Rb2PdTeSe (Imm2)

This crystal was derived from Rb2PdSSe (Imm2) by replacing S by Te.

How was it computed?
The geometry is from r2SCAN (our DFT code, 500 eV cutoff) under symmetry constraints. Single-point runs followed with the hybrid HSE06 (our DFT code). Values from PBEsol (our DFT code) and the machine-learned potential PET-OMat-S follow a separate relaxation.

Computing times, on virtual CPUs of a shared AMD EPYC server
Method | k-points | One run
r2SCAN (our DFT code) | 7×7×7 | 2.1 min on 1 CPU
PBEsol (our DFT code) | 7×7×7 | 55 s on 1 CPU
r2SCAN+D3(BJ)-ATM (our DFT code) | 7×7×7 | 56 s on 1 CPU
TASK (GPAW) | 7×7×7 | not given
r2SCAN0 (VASP) | 4×4×4 | not given
HSE06 (our DFT code) | 4×4×4 | 1.7 min on 1 CPU
PET-OMat-S | n/a | under 1 s on 1 CPU
One run is the wall time to compute the 5-atom cell from scratch, at fixed geometry with those k-points, plus any analysis of its bands, orbitals and charges, which differs between methods.

Spin-orbit coupling is left out of the properties listed below, though the crystal holds Te.

What does the calculation predict?
Property | Method and value
Band gap (eV) | r2SCAN gives 1.04, HSE06 gives 1.43, PBEsol gives 0.76
Formation energy (eV/atom) | r2SCAN gives −0.990, PBEsol gives −0.827, PET-OMat-S gives −0.847
Volume per atom (Å³) | r2SCAN gives 32.64, PBEsol gives 31.47, PET-OMat-S gives 33.51
Mean static permittivity | r2SCAN gives 9.6, PBEsol gives 10.8
Bulk modulus (GPa) | PBEsol gives 26, PET-OMat-S gives 23
Harmonic-mean electron mass (m_e) | r2SCAN gives 0.536, PBEsol gives 0.487

In r2SCAN the gap is indirect; the valence edge is mainly Te p and Se p. r2SCAN0 typically makes a semiconductor's gap 0.7 eV too wide. The hybrid r2SCAN0 in the program VASP disagrees on the band gap, giving 2.22 eV.

What is known of its stability?
At 0 K, r2SCAN finds no imaginary vibration at the zone centre.

Where are the atoms?
data_Rb2PdTeSe
_symmetry_space_group_name_H-M 'Imm2'
_symmetry_Int_Tables_number 44
_cell_length_a 3.926
_cell_length_b 10.496
_cell_length_c 7.921
_cell_angle_alpha 90
_cell_angle_beta 90
_cell_angle_gamma 90
loop_
_atom_site_label
_atom_site_fract_x
_atom_site_fract_y
_atom_site_fract_z
Te1 0 0.5 0.2168
Se1 0.5 0 0.2908
Rb1 0 0.1945 0.0213
Pd1 0 0 0.4943